Relaxed structures: CsLaTe2

In CsLaTe2, a fraction x of the Te atoms was replaced by S. Every composition used one cell of 12 atoms with 6 of these sites, and the atoms and the lattice relaxed.

CsLaTe2 (R3m), relaxed in TM (VASP):
{"group": "R3m", "cell": {"a": 4.676, "c": 26.933}, "sites": [["Cs", "3a", 0, 0, 0.0002], ["La", "3a", 0, 0, 0.1688], ["Te", "3a", 0, 0, 0.5681], ["Te", "3a", 0, 0, 0.7692]]}

Cs3La3Te5S (Cm), relaxed in PBEsol (our DFT code):
{"group": "Cm", "cell": {"a": 7.982, "b": 13.803, "c": 9.14, "beta": 106.96}, "sites": [["Cs", "2a", 0.1495, 0.5, 0.9976], ["Cs", "4b", 0.1744, 0.1568, 0.9976], ["La", "2a", 0.3551, 0.5, 0.5148], ["La", "4b", 0.3296, 0.1599, 0.5148], ["S", "2a", 0.2235, 0, 0.6691], ["Te", "2a", 0.4465, 0, 0.3134], ["Te", "4b", 0.2371, 0.3335, 0.7125], ["Te", "4b", 0.4311, 0.3293, 0.3059]]}

Cs3La3Te5S (Cm), relaxed in TM (VASP):
{"group": "Cm", "cell": {"a": 7.998, "b": 13.824, "c": 9.236, "beta": 106.82}, "sites": [["Cs", "2a", 0.1442, 0.5, 0.9963], ["Cs", "4b", 0.1762, 0.1543, 0.9965], ["La", "2a", 0.3553, 0.5, 0.5147], ["La", "4b", 0.3294, 0.1604, 0.5147], ["S", "2a", 0.2248, 0, 0.6726], ["Te", "2a", 0.4467, 0, 0.3151], ["Te", "4b", 0.2373, 0.3335, 0.7135], ["Te", "4b", 0.431, 0.3297, 0.3043]]}

Cs3La3Te2S4 (P1), relaxed in PBEsol (our DFT code):
12
Lattice="6.6396 3.807 0.0088 -6.6461 3.8183 -0.044 2.2489 -1.3116 8.3811" pbc="T T T"
Te -4.411 2.593 2.421
S 0.085 2.487 2.793
S 4.402 2.487 2.804
La -2.002 3.782 4.201
La 2.236 3.785 4.232
La 6.467 3.806 4.253
S -2.248 1.288 5.706
S 0.06 5.098 5.66
Te 2.24 1.185 6.061
Cs -0.069 2.749 8.286
Cs 2.08 6.125 8.319
Cs 4.667 2.438 8.364

Cs3La3Te2S4 (P1), relaxed in TM (VASP):
12
Lattice="6.6543 3.8157 0.004 -6.6602 3.8258 -0.0321 2.2429 -1.306 8.4655" pbc="T T T"
Te -4.427 2.601 2.458
S 0.068 2.502 2.783
S 4.406 2.5 2.817
La -2.013 3.791 4.253
La 2.233 3.796 4.275
La 6.476 3.822 4.291
S 0.052 5.11 5.728
S -2.254 1.289 5.792
Te 2.238 1.194 6.12
Cs -0.061 2.768 8.394
Cs 2.057 6.144 8.425
Cs 4.683 2.448 8.451

Cs3La3TeS5 (Cm), relaxed in PBEsol (our DFT code):
{"group": "Cm", "cell": {"a": 7.504, "b": 12.984, "c": 8.544, "beta": 107.28}, "sites": [["Cs", "2a", 0.291, 0, 0.9992], ["Cs", "4b", 0.3514, 0.3136, 0.9975], ["La", "2a", 0.1822, 0, 0.5033], ["La", "4b", 0.1611, 0.3286, 0.5025], ["S", "2a", 0.0688, 0.5, 0.6828], ["S", "4b", 0.0571, 0.1635, 0.6778], ["S", "4b", 0.2718, 0.1669, 0.3174], ["Te", "2a", 0.2564, 0.5, 0.2675]]}

Cs3La3TeS5 (Cm), relaxed in TM (VASP):
{"group": "Cm", "cell": {"a": 7.521, "b": 13.009, "c": 8.634, "beta": 107.07}, "sites": [["Cs", "2a", 0.2868, 0, 0.9984], ["Cs", "4b", 0.3539, 0.311, 0.997], ["La", "2a", 0.1818, 0, 0.503], ["La", "4b", 0.161, 0.3292, 0.5023], ["S", "2a", 0.069, 0.5, 0.687], ["S", "4b", 0.0571, 0.1638, 0.6781], ["S", "4b", 0.2718, 0.1669, 0.3172], ["Te", "2a", 0.2559, 0.5, 0.2657]]}

CsLaS2 (R3m), relaxed in TM (VASP):
{"group": "R3m", "cell": {"a": 4.277, "c": 24.333}, "sites": [["Cs", "3a", 0, 0, 0.0001], ["La", "3a", 0, 0, 0.1686], ["S", "3a", 0, 0, 0.5653], ["S", "3a", 0, 0, 0.7724]]}
